Computed properties of TiV2SnS8 (P2/m)

The starting structure is that of SnS2 (P-3m1), with 1/2 of the Sn replaced by V and 1/4 of the Sn replaced by Ti in one ordered arrangement.

Method
The geometry is from rVV10 (our DFT code, 420 eV cutoff) under symmetry constraints. Values from r2SCAN+D3(BJ) (our DFT code) follow a separate relaxation.

Computing times, on virtual CPUs of a shared AMD EPYC server
Method | k-points | One run
rVV10 (our DFT code) | 5×9×3 | 80 s on 1 CPU
r2SCAN+D3(BJ) (our DFT code) | 5×9×3 | 98 s on 1 CPU
HISS (our DFT code) | 3×5×2 | 3 min on 2 CPUs
HSE06+D3(BJ) (our DFT code) | 5×9×3 | 2.6 min on 8 CPUs
PBEsol+DMFT (w2dynamics) | 10×6×4 | not given
One run is the wall time to compute the 12-atom cell from scratch, at fixed geometry with those k-points, plus any analysis of its bands, orbitals and charges, which differs between methods. DMFT's k-points and times are for primitive cells, which can have fewer atoms, and one run covers its bands and all the iterations of its loop.

The formation energy's elemental references include the S8 molecule. Bulk TiV2SnS8 was computed with parallel spins. At its relaxed geometry under rVV10, the lower of two antiparallel starts ends about 35 meV per magnetic atom higher, and no other order was tried. The geometry comes from the rVV10 functional, which tends to make lattice constants too large, by up to about 3%.

Properties
Property | Method and value
Formation energy (eV/atom) | rVV10 gives −0.900, r2SCAN+D3(BJ) gives −1.020
Spin moment per atom (μB) | rVV10 gives 0.15, r2SCAN+D3(BJ) gives 0.17
Volume per atom (Å³) | rVV10 gives 19.89, r2SCAN+D3(BJ) gives 19.41
Bulk modulus (GPa) | rVV10 gives 43, r2SCAN+D3(BJ) gives 40

It has no band gap in rVV10, and the states at the Fermi level are mainly V d and S p. BEEF-vdW in the program VASP disagrees on the volume per atom, giving 21.47 Å³. Dynamical mean-field theory (PBEsol+DMFT in w2dynamics; U = 3.7 eV and J = 0.57 eV on Ti d; U = 4.9 eV and J = 0.64 eV on V d; a static U of 3 eV on S p) describes the paramagnet at 600 K. Such results depend on U and J, and some true Mott insulators stay metals. The paramagnet is a Fermi liquid. It has a mass enhancement of 1.7 and unscreened d moments of up to 1.0 μB.

Stability
At 0 K, rVV10 finds it unstable, with imaginary vibration at the zone centre (down to 112i cm⁻¹).

Structure
The crystal is monoclinic, P2/m (No. 10), with a = 6.131 Å, b = 3.442 Å, c = 11.309 Å, β = 90.1°. Its sites are S 2n (0.804, 1/2, 0.1313), 2m (0.339, 0, 0.6212), 2n (0.170, 1/2, 0.3766), 2m (0.351, 0, 0.1262); Ti 1c (0, 0, 1/2); V 1e (1/2, 1/2, 0), 1h (1/2, 1/2, 1/2); Sn 1a (0, 0, 0).